Relaxed structures: TaTi3Si2Ge2

Biaxial strain was applied to TaTi3Si2Ge2 in the (100) plane. Positive strain is tensile. Indices refer to the conventional cell of the ordered crystal (Pmmm). The atoms and the rest of the lattice relaxed, so that the only stress is the imposed one.

TaTi3Si2Ge2 (Pmmm), -1.5% biaxial strain in the (100) plane, relaxed in PBE (GPAW):
{"group": "Pmmm", "cell": {"a": 3.707, "b": 4.51, "c": 7.427}, "sites": [["Ge", "2q", 0, 0, 0.2439], ["Si", "2t", 0.5, 0.5, 0.2503], ["Ta", "1d", 0.5, 0, 0.5], ["Ti", "1b", 0.5, 0, 0], ["Ti", "1e", 0, 0.5, 0], ["Ti", "1g", 0, 0.5, 0.5]]}

TaTi3Si2Ge2 (Pmmm), -3% biaxial strain in the (100) plane, relaxed in PBE (GPAW):
{"group": "Pmmm", "cell": {"a": 3.765, "b": 4.441, "c": 7.314}, "sites": [["Ge", "2q", 0, 0, 0.2438], ["Si", "2t", 0.5, 0.5, 0.2501], ["Ta", "1d", 0.5, 0, 0.5], ["Ti", "1b", 0.5, 0, 0], ["Ti", "1e", 0, 0.5, 0], ["Ti", "1g", 0, 0.5, 0.5]]}

TaTi3Si2Ge2 (Pmmm), -4.5% biaxial strain in the (100) plane, relaxed in PBE (GPAW):
{"group": "Pmmm", "cell": {"a": 3.83, "b": 4.372, "c": 7.201}, "sites": [["Ge", "2q", 0, 0, 0.2437], ["Si", "2t", 0.5, 0.5, 0.2498], ["Ta", "1d", 0.5, 0, 0.5], ["Ti", "1b", 0.5, 0, 0], ["Ti", "1e", 0, 0.5, 0], ["Ti", "1g", 0, 0.5, 0.5]]}

TaTi3Si2Ge2 (Pmmm), -4.5% biaxial strain in the (100) plane, other dimensions held, relaxed in PBE (GPAW):
{"group": "Pmmm", "cell": {"a": 3.654, "b": 4.372, "c": 7.201}, "sites": [["Ge", "2q", 0, 0, 0.2428], ["Si", "2t", 0.5, 0.5, 0.2494], ["Ta", "1d", 0.5, 0, 0.5], ["Ti", "1b", 0.5, 0, 0], ["Ti", "1e", 0, 0.5, 0], ["Ti", "1g", 0, 0.5, 0.5]]}
